Computed properties of LiMgIr8Zn2Ga4 (I4/mmm)

This crystal was derived from MgRh4ZnGa2 (P4/mmm) by rearranging the Mg and Ga atoms into a pattern of space group P4/mmm, then replacing 50% of the Mg by Li in an ordered pattern, then replacing Rh by Ir.

Method
We optimised the atoms and lattice with plane-wave r2SCAN in VASP, keeping the symmetry. We then ran TM (VASP) on the result. For comparison we relaxed it with PBEsol (GPAW) and the machine-learned potential MACE-MPA-0.

Computing times, on virtual CPUs of a shared Intel Xeon server
Method | k-points | One run
r2SCAN (VASP) | 6×6×6 | not given
PBEsol (GPAW) | 6×6×6 | 3.3 min on 8 CPUs
TM (VASP) | 6×6×6 | not given
MACE-MPA-0 | n/a | under 1 s on 1 CPU
One run is the wall time to compute the 16-atom cell from scratch, at fixed geometry with those k-points, plus any analysis of its bands, orbitals and charges, which differs between methods.

TM is Tao and Mo's meta-GGA, which comes from an expansion of the density matrix. The density of states is a broadened average over interpolated bands, and can be 20% or more from the value at the Fermi level itself.

Structure
data_LiMgIr8Zn2Ga4
_symmetry_space_group_name_H-M 'I4/mmm'
_symmetry_Int_Tables_number 139
_cell_length_a 6.011
_cell_length_b 6.011
_cell_length_c 12.054
_cell_angle_alpha 90
_cell_angle_beta 90
_cell_angle_gamma 90
loop_
_atom_site_label
_atom_site_fract_x
_atom_site_fract_y
_atom_site_fract_z
Ga1 0 0.5 0
Zn1 0 0 0.2551
Ga2 0 0.5 0.25
Li1 0 0 0
Mg1 0 0 0.5
Ir1 0.2449 0.2449 0.1259

Properties
Method | Formation energy (eV/atom) | Volume per atom (Å³) | Bulk modulus (GPa) | Density of states within 0.4 eV of E_F (states/eV per atom)
r2SCAN | −0.431 | 13.61 | n/a | 0.39
PBEsol | −0.333 | 13.52 | n/a | 0.47
MACE-MPA-0 | −0.353 | 13.92 | 208 | n/a
TM | n/a | n/a | n/a | 0.44

It has no band gap in r2SCAN, and the states at the Fermi level are mainly Ir d.

Stability
At 0 K, MACE-MPA-0 finds no imaginary vibration in a supercell of 64 atoms.